Crystal record: ZrMoN2 (Amm2)

ZrMoN2 was built from WMoN2 (Amm2; itself made from WN by substitution) by replacing W by Zr.

How was it computed?
Our DFT code relaxed the cell in r2SCAN, with our DFT code's soft PAW datasets, plane waves to 500 eV, Gaussian smearing of 0.1 eV. A copy was also relaxed with PBEsol (our DFT code).

Computing times, on virtual CPUs of a shared AMD EPYC server
Method | k-points | One run
r2SCAN (our DFT code) | 14×8×8 | 1.8 min on 1 CPU
PBEsol (our DFT code) | 14×8×8 | 67 s on 1 CPU
mTASK (VASP) | 14×8×8 | not given
r2SCAN+D3(BJ)+SOC (our DFT code) | 14×8×8 | 2.2 min on 2 CPUs
HSE06 (our DFT code) | 11×7×7 | 89 s on 6 CPUs
HISS (our DFT code) | 11×7×7 | 78 s on 6 CPUs
One run is the wall time to compute the 8-atom cell from scratch, at fixed geometry with those k-points, plus any analysis of its bands, orbitals and charges, which differs between methods.

The resistivity is only the part that phonons cause in a perfect, ordered crystal, by the Boltzmann equation with harmonic phonons and no thermal expansion. In tests, half of 74 compounds measured 1.1 to 2 times r2SCAN's value, or 1.2 to 2.1 times PBEsol's, in part from their defects. A quarter measured more, carbides often several times as much, and a few about a third less than was computed. The mean over directions is the inverse of the mean conductivity, and is near a polycrystal's value.

Where are the atoms?
The crystal is orthorhombic (Amm2). Its primitive cell in fractional coordinates:
a, b, c = 2.969, 5.945, 5.945 Å; α, β, γ = 58.14°, 90°, 90°
N 0.5 0.5682 0.1003
N 0 0.8241 0.3389
N 0.5 0.1003 0.5682
N 0 0.3389 0.8241
Mo 0 0.2573 0.2573
Mo 0.5 0.4965 0.4965
Zr 0 0.7439 0.7439
Zr 0.5 0.0041 0.0041

What is known of its stability?
At 0 K, r2SCAN finds no imaginary vibration in a supercell of 160 atoms.

What does the calculation predict?
Property | Method and value
Formation energy (eV/atom) | r2SCAN gives −1.099, PBEsol gives −1.122
Volume per atom (Å³) | r2SCAN gives 11.14, PBEsol gives 10.90
Resistivity from phonons at 300 K (mean over directions), in μΩ cm | PBEsol gives 39.5
Bulk modulus (GPa) | PBEsol gives 300

It has no band gap in r2SCAN, and the states at the Fermi level are mainly Zr d and Mo d. It has none in HSE06 or HISS either.